Relaxed structures: AlAs

In AlAs, a fraction x of the Al atoms was replaced by Ga. Every composition used one cell of 8 atoms with 4 of these sites, and the atoms and the lattice relaxed.

Al3GaAs4 (Pm-3m), relaxed in PBEsol:
{"group": "Pm-3m", "cell": {"a": 5.263}, "sites": [["Al", "3d", 0, 0, 0.5], ["As", "1a", 0, 0, 0], ["As", "3c", 0, 0.5, 0.5], ["Ga", "1b", 0.5, 0.5, 0.5]]}

AlGaAs2 (P4/mmm), relaxed in PBEsol:
{"group": "P4/mmm", "cell": {"a": 3.727, "c": 5.288}, "sites": [["Al", "1b", 0, 0, 0.5], ["As", "1a", 0, 0, 0], ["As", "1d", 0.5, 0.5, 0.5], ["Ga", "1c", 0.5, 0.5, 0]]}

AlGa3As4 (Pm-3m), relaxed in PBEsol:
{"group": "Pm-3m", "cell": {"a": 5.29}, "sites": [["Al", "1b", 0.5, 0.5, 0.5], ["As", "1a", 0, 0, 0], ["As", "3c", 0, 0.5, 0.5], ["Ga", "3d", 0, 0, 0.5]]}
